Relaxed structures: V3Sn

One point defect at a time was put into V3Sn: V vacancy (site 1 of 2); Sn vacancy; V-on-Sn antisite. The perfect cell has 32 atoms. Its lattice was held, and the atoms relaxed.

A neutral V vacancy (site 1 of 2) in V3Sn (P4/mmm), 32-atom cell, relaxed in r2SCAN:
{"group": "I4/mmm", "cell": {"a": 8.276, "c": 14.069}, "sites": [["Sn", "8f", 0.25, 0.25, 0.25], ["Sn", "8h", 0.2489, 0.2489, 0], ["V", "2b", 0, 0, 0.5], ["V", "4c", 0, 0.5, 0], ["V", "4d", 0, 0.5, 0.25], ["V", "4e", 0, 0, 0.261], ["V", "16n", 0, 0.2341, 0.1263], ["V", "16n", 0, 0.2518, 0.3751]]}

A neutral V vacancy (site 1 of 2) in V3Sn (P4/mmm), 32-atom cell, relaxed in PBEsol:
{"group": "I4/mmm", "cell": {"a": 8.278, "c": 13.75}, "sites": [["Sn", "8f", 0.25, 0.25, 0.25], ["Sn", "8h", 0.2488, 0.2488, 0], ["V", "2b", 0, 0, 0.5], ["V", "4c", 0, 0.5, 0], ["V", "4d", 0, 0.5, 0.25], ["V", "4e", 0, 0, 0.2631], ["V", "16n", 0, 0.232, 0.1262], ["V", "16n", 0, 0.2518, 0.3757]]}

A neutral Sn vacancy in V3Sn (P4/mmm), 32-atom cell, relaxed in r2SCAN:
{"group": "I4/mmm", "cell": {"a": 8.276, "c": 14.069}, "sites": [["Sn", "2a", 0, 0, 0], ["Sn", "4c", 0, 0.5, 0], ["Sn", "4d", 0, 0.5, 0.25], ["Sn", "4e", 0, 0, 0.2509], ["V", "8f", 0.25, 0.25, 0.25], ["V", "8h", 0.2472, 0.2472, 0], ["V", "16n", 0, 0.2356, 0.3845], ["V", "16n", 0, 0.2483, 0.1252]]}

A neutral Sn vacancy in V3Sn (P4/mmm), 32-atom cell, relaxed in PBEsol:
{"group": "I4/mmm", "cell": {"a": 8.278, "c": 13.75}, "sites": [["Sn", "2a", 0, 0, 0], ["Sn", "4c", 0, 0.5, 0], ["Sn", "4d", 0, 0.5, 0.25], ["Sn", "4e", 0, 0, 0.2508], ["V", "8f", 0.25, 0.25, 0.25], ["V", "8h", 0.2467, 0.2467, 0], ["V", "16n", 0, 0.234, 0.3857], ["V", "16n", 0, 0.248, 0.1253]]}

A neutral V-on-Sn antisite in V3Sn (P4/mmm), 32-atom cell, relaxed in r2SCAN:
{"group": "I4/mmm", "cell": {"a": 8.276, "c": 14.069}, "sites": [["Sn", "2a", 0, 0, 0], ["Sn", "4c", 0, 0.5, 0], ["Sn", "4d", 0, 0.5, 0.25], ["Sn", "4e", 0, 0, 0.255], ["V", "2b", 0, 0, 0.5], ["V", "8f", 0.25, 0.25, 0.25], ["V", "8h", 0.2458, 0.2458, 0], ["V", "16n", 0, 0.2442, 0.383], ["V", "16n", 0, 0.2465, 0.126]]}

A neutral V-on-Sn antisite in V3Sn (P4/mmm), 32-atom cell, relaxed in PBEsol:
{"group": "I4/mmm", "cell": {"a": 8.278, "c": 13.75}, "sites": [["Sn", "2a", 0, 0, 0], ["Sn", "4c", 0, 0.5, 0], ["Sn", "4d", 0, 0.5, 0.25], ["Sn", "4e", 0, 0, 0.2557], ["V", "2b", 0, 0, 0.5], ["V", "8f", 0.25, 0.25, 0.25], ["V", "8h", 0.246, 0.246, 0], ["V", "16n", 0, 0.2438, 0.3839], ["V", "16n", 0, 0.246, 0.1263]]}
